Relaxed structures: GaAlS3

In GaAlS3, one S atom in 24 (site 1 of 2) was replaced by P, Se or Sb. All runs used one cell of 40 atoms, in which the atoms and the lattice relaxed.

GaAlS3 (R32), relaxed in HSE06:
{"group": "R32", "cell": {"a": 6.086, "c": 16.471}, "sites": [["Al", "6c", 0, 0, 0.1009], ["Ga", "6c", 0, 0, 0.3981], ["S", "9d", 0, 0.7015, 0], ["S", "9e", 0, 0.3085, 0.5]]}

P substituting for S (site 1 of 2) in GaAlS3 (R32), 1 in 24, spin-polarized, relaxed in HSE06:
{"group": "C2", "cell": {"a": 13.02, "b": 12.251, "c": 8.91, "beta": 95.28}, "sites": [["Al", "4c", 0.101, 0.5004, 0.3988], ["Al", "4c", 0.1039, 0.9938, 0.4036], ["Al", "4c", 0.1484, 0.2505, 0.102], ["Al", "4c", 0.1491, 0.75, 0.0989], ["Ga", "4c", 0.1019, 0.9997, 0.8944], ["Ga", "4c", 0.1025, 0.5015, 0.8997], ["Ga", "4c", 0.144, 0.2532, 0.6056], ["Ga", "4c", 0.1501, 0.7471, 0.6011], ["P", "2b", 0, 0.1544, 0.5], ["S", "2a", 0, 0.3464, 0], ["S", "2a", 0, 0.8471, 0], ["S", "2b", 0, 0.6497, 0.5], ["S", "4c", 0.0736, 0.9214, 0.649], ["S", "4c", 0.0743, 0.4288, 0.651], ["S", "4c", 0.0746, 0.0784, 0.162], ["S", "4c", 0.0771, 0.5782, 0.1532], ["S", "4c", 0.1733, 0.3286, 0.344], ["S", "4c", 0.1754, 0.8244, 0.3454], ["S", "4c", 0.1755, 0.1754, 0.8547], ["S", "4c", 0.1763, 0.6755, 0.8501], ["S", "4c", 0.249, 0.9003, 0.0011], ["S", "4c", 0.2498, 0.5939, 0.4975]]}

P substituting for S (site 1 of 2) in GaAlS3 (R32), 1 in 24, spin-polarized, relaxed in PBEsol:
{"group": "C2", "cell": {"a": 13.015, "b": 12.214, "c": 8.889, "beta": 95.25}, "sites": [["Al", "4c", 0.1005, 0.5003, 0.3991], ["Al", "4c", 0.1038, 0.9956, 0.403], ["Al", "4c", 0.1487, 0.2508, 0.1013], ["Al", "4c", 0.149, 0.7501, 0.1001], ["Ga", "4c", 0.102, 0.5013, 0.8992], ["Ga", "4c", 0.1021, 0.9999, 0.8958], ["Ga", "4c", 0.144, 0.2512, 0.6025], ["Ga", "4c", 0.1496, 0.7479, 0.6011], ["P", "2b", 0, 0.1509, 0.5], ["S", "2a", 0, 0.3467, 0], ["S", "2a", 0, 0.8473, 0], ["S", "2b", 0, 0.6499, 0.5], ["S", "4c", 0.0735, 0.9221, 0.6494], ["S", "4c", 0.0742, 0.4278, 0.6504], ["S", "4c", 0.0751, 0.0784, 0.1596], ["S", "4c", 0.0768, 0.5779, 0.1533], ["S", "4c", 0.1736, 0.3285, 0.3441], ["S", "4c", 0.1756, 0.8251, 0.3462], ["S", "4c", 0.176, 0.1753, 0.8536], ["S", "4c", 0.1762, 0.6756, 0.8508], ["S", "4c", 0.249, 0.5946, 0.4979], ["S", "4c", 0.2493, 0.9, 0.0016]]}

P substituting for S (site 1 of 2) in GaAlS3 (R32), 1 in 24, spin-polarized, relaxed in r2SCAN:
{"group": "C2", "cell": {"a": 13.055, "b": 12.267, "c": 8.93, "beta": 95.37}, "sites": [["Al", "4c", 0.1007, 0.5003, 0.3989], ["Al", "4c", 0.1037, 0.9944, 0.4037], ["Al", "4c", 0.1486, 0.2506, 0.1016], ["Al", "4c", 0.1493, 0.7501, 0.0993], ["Ga", "4c", 0.1017, 0.9995, 0.8947], ["Ga", "4c", 0.1021, 0.5015, 0.8997], ["Ga", "4c", 0.1441, 0.2526, 0.6045], ["Ga", "4c", 0.1503, 0.7473, 0.6008], ["P", "2b", 0, 0.1542, 0.5], ["S", "2a", 0, 0.346, 0], ["S", "2a", 0, 0.8466, 0], ["S", "2b", 0, 0.6503, 0.5], ["S", "4c", 0.0739, 0.9214, 0.6495], ["S", "4c", 0.0745, 0.4283, 0.6513], ["S", "4c", 0.0749, 0.0786, 0.1621], ["S", "4c", 0.0774, 0.5784, 0.1537], ["S", "4c", 0.1731, 0.3288, 0.3433], ["S", "4c", 0.1753, 0.8249, 0.3453], ["S", "4c", 0.1754, 0.1751, 0.854], ["S", "4c", 0.176, 0.6754, 0.8498], ["S", "4c", 0.2491, 0.9008, 0.0014], ["S", "4c", 0.2495, 0.5935, 0.4977]]}

Se substituting for S (site 1 of 2) in GaAlS3 (R32), 1 in 24, relaxed in HSE06:
{"group": "C2", "cell": {"a": 13.084, "b": 12.207, "c": 8.927, "beta": 95.36}, "sites": [["Al", "4c", 0.1013, 0.5004, 0.3991], ["Al", "4c", 0.1036, 0.9981, 0.3974], ["Al", "4c", 0.1487, 0.7492, 0.0979], ["Al", "4c", 0.1493, 0.2499, 0.1014], ["Ga", "4c", 0.1018, 0.4995, 0.8991], ["Ga", "4c", 0.102, 0.9998, 0.8977], ["Ga", "4c", 0.1471, 0.7493, 0.6043], ["Ga", "4c", 0.1534, 0.2546, 0.6062], ["S", "2a", 0, 0.3452, 0], ["S", "2a", 0, 0.8452, 0], ["S", "2b", 0, 0.6494, 0.5], ["S", "4c", 0.074, 0.9247, 0.6489], ["S", "4c", 0.0747, 0.4269, 0.6502], ["S", "4c", 0.077, 0.577, 0.1537], ["S", "4c", 0.0777, 0.0762, 0.1529], ["S", "4c", 0.1715, 0.8254, 0.3443], ["S", "4c", 0.1744, 0.3282, 0.3455], ["S", "4c", 0.1756, 0.6745, 0.8507], ["S", "4c", 0.1762, 0.1754, 0.8523], ["S", "4c", 0.2488, 0.5956, 0.5], ["S", "4c", 0.2499, 0.8989, 0.9997], ["Se", "2b", 0, 0.1526, 0.5]]}

Se substituting for S (site 1 of 2) in GaAlS3 (R32), 1 in 24, relaxed in PBEsol:
{"group": "C2", "cell": {"a": 13.06, "b": 12.191, "c": 8.91, "beta": 95.3}, "sites": [["Al", "4c", 0.1013, 0.5003, 0.3992], ["Al", "4c", 0.1036, 0.998, 0.3974], ["Al", "4c", 0.1487, 0.7492, 0.0978], ["Al", "4c", 0.1494, 0.2499, 0.1014], ["Ga", "4c", 0.1017, 0.4995, 0.8992], ["Ga", "4c", 0.1018, 0.9999, 0.8978], ["Ga", "4c", 0.1471, 0.7494, 0.6041], ["Ga", "4c", 0.1537, 0.2546, 0.606], ["S", "2a", 0, 0.3454, 0], ["S", "2a", 0, 0.8456, 0], ["S", "2b", 0, 0.6491, 0.5], ["S", "4c", 0.0738, 0.9249, 0.6486], ["S", "4c", 0.0747, 0.427, 0.6499], ["S", "4c", 0.0767, 0.5768, 0.1535], ["S", "4c", 0.0775, 0.0761, 0.1527], ["S", "4c", 0.1712, 0.825, 0.3446], ["S", "4c", 0.1747, 0.3281, 0.3459], ["S", "4c", 0.1757, 0.6745, 0.8507], ["S", "4c", 0.1764, 0.1754, 0.8524], ["S", "4c", 0.2489, 0.596, 0.5], ["S", "4c", 0.2499, 0.8988, 0.9997], ["Se", "2b", 0, 0.1527, 0.5]]}

Se substituting for S (site 1 of 2) in GaAlS3 (R32), 1 in 24, relaxed in r2SCAN:
{"group": "C2", "cell": {"a": 13.118, "b": 12.228, "c": 8.945, "beta": 95.42}, "sites": [["Al", "4c", 0.1012, 0.5003, 0.3992], ["Al", "4c", 0.1035, 0.9981, 0.3976], ["Al", "4c", 0.1488, 0.7492, 0.0978], ["Al", "4c", 0.1494, 0.2499, 0.1012], ["Ga", "4c", 0.1016, 0.4996, 0.8993], ["Ga", "4c", 0.1018, 0.9999, 0.8981], ["Ga", "4c", 0.1473, 0.7494, 0.6041], ["Ga", "4c", 0.1536, 0.2546, 0.6058], ["S", "2a", 0, 0.3448, 0], ["S", "2a", 0, 0.8448, 0], ["S", "2b", 0, 0.6498, 0.5], ["S", "4c", 0.0742, 0.9245, 0.6494], ["S", "4c", 0.075, 0.4266, 0.6506], ["S", "4c", 0.0772, 0.5772, 0.1542], ["S", "4c", 0.0779, 0.0765, 0.1534], ["S", "4c", 0.1714, 0.8256, 0.3439], ["S", "4c", 0.1742, 0.3284, 0.3451], ["S", "4c", 0.1753, 0.6744, 0.8503], ["S", "4c", 0.176, 0.1752, 0.8518], ["S", "4c", 0.2488, 0.5952, 0.5001], ["S", "4c", 0.2499, 0.8994, 0.9997], ["Se", "2b", 0, 0.153, 0.5]]}

Sb substituting for S (site 1 of 2) in GaAlS3 (R32), 1 in 24, spin-polarized, relaxed in HSE06:
{"group": "C2", "cell": {"a": 12.93, "b": 12.381, "c": 9.085, "beta": 95.53}, "sites": [["Al", "4c", 0.1033, 0.5002, 0.3948], ["Al", "4c", 0.1079, 0.987, 0.3978], ["Al", "4c", 0.1484, 0.2514, 0.1046], ["Al", "4c", 0.1494, 0.749, 0.0927], ["Ga", "4c", 0.0987, 0.996, 0.8916], ["Ga", "4c", 0.1033, 0.5048, 0.9046], ["Ga", "4c", 0.1451, 0.2695, 0.6433], ["Ga", "4c", 0.1545, 0.7429, 0.6016], ["S", "2a", 0, 0.3471, 0], ["S", "2a", 0, 0.8444, 0], ["S", "2b", 0, 0.6502, 0.5], ["S", "4c", 0.0734, 0.9183, 0.6472], ["S", "4c", 0.0741, 0.4391, 0.6565], ["S", "4c", 0.0765, 0.0734, 0.159], ["S", "4c", 0.0783, 0.5794, 0.1512], ["S", "4c", 0.1717, 0.3277, 0.34], ["S", "4c", 0.1761, 0.1747, 0.8659], ["S", "4c", 0.1763, 0.676, 0.848], ["S", "4c", 0.1768, 0.8187, 0.3413], ["S", "4c", 0.2484, 0.9004, 0.0004], ["S", "4c", 0.2498, 0.5893, 0.4973], ["Sb", "2b", 0, 0.1628, 0.5]]}

Sb substituting for S (site 1 of 2) in GaAlS3 (R32), 1 in 24, spin-polarized, relaxed in PBEsol:
{"group": "C2", "cell": {"a": 12.941, "b": 12.347, "c": 9.023, "beta": 95.22}, "sites": [["Al", "4c", 0.103, 0.5007, 0.3962], ["Al", "4c", 0.1078, 0.9879, 0.3973], ["Al", "4c", 0.1485, 0.2513, 0.1045], ["Al", "4c", 0.1489, 0.7485, 0.0926], ["Ga", "4c", 0.0998, 0.997, 0.894], ["Ga", "4c", 0.1029, 0.5035, 0.9035], ["Ga", "4c", 0.1481, 0.2675, 0.6369], ["Ga", "4c", 0.1528, 0.7442, 0.6023], ["S", "2a", 0, 0.347, 0], ["S", "2a", 0, 0.8449, 0], ["S", "2b", 0, 0.6498, 0.5], ["S", "4c", 0.0737, 0.9193, 0.6474], ["S", "4c", 0.0752, 0.4381, 0.6545], ["S", "4c", 0.0769, 0.0739, 0.1576], ["S", "4c", 0.0775, 0.5787, 0.1516], ["S", "4c", 0.1716, 0.3278, 0.3425], ["S", "4c", 0.1745, 0.8186, 0.3418], ["S", "4c", 0.1766, 0.6755, 0.8482], ["S", "4c", 0.1768, 0.1744, 0.8643], ["S", "4c", 0.2491, 0.8995, 0.0006], ["S", "4c", 0.2495, 0.0916, 0.5033], ["Sb", "2b", 0, 0.1622, 0.5]]}

Sb substituting for S (site 1 of 2) in GaAlS3 (R32), 1 in 24, spin-polarized, relaxed in r2SCAN:
{"group": "C2", "cell": {"a": 12.965, "b": 12.403, "c": 9.1, "beta": 95.6}, "sites": [["Al", "4c", 0.1031, 0.5002, 0.3946], ["Al", "4c", 0.108, 0.9871, 0.3977], ["Al", "4c", 0.1486, 0.2514, 0.1041], ["Al", "4c", 0.1495, 0.749, 0.0929], ["Ga", "4c", 0.0986, 0.996, 0.8923], ["Ga", "4c", 0.1031, 0.5048, 0.9044], ["Ga", "4c", 0.1451, 0.2692, 0.6427], ["Ga", "4c", 0.1546, 0.7432, 0.6013], ["S", "2a", 0, 0.3465, 0], ["S", "2a", 0, 0.8439, 0], ["S", "2b", 0, 0.6508, 0.5], ["S", "4c", 0.0736, 0.9183, 0.6477], ["S", "4c", 0.0743, 0.4386, 0.6568], ["S", "4c", 0.0768, 0.0736, 0.1591], ["S", "4c", 0.0784, 0.5795, 0.1515], ["S", "4c", 0.1716, 0.3281, 0.3392], ["S", "4c", 0.176, 0.6759, 0.8477], ["S", "4c", 0.1761, 0.1745, 0.865], ["S", "4c", 0.1769, 0.8191, 0.3412], ["S", "4c", 0.2485, 0.9008, 0.0007], ["S", "4c", 0.2495, 0.5888, 0.4976], ["Sb", "2b", 0, 0.1627, 0.5]]}
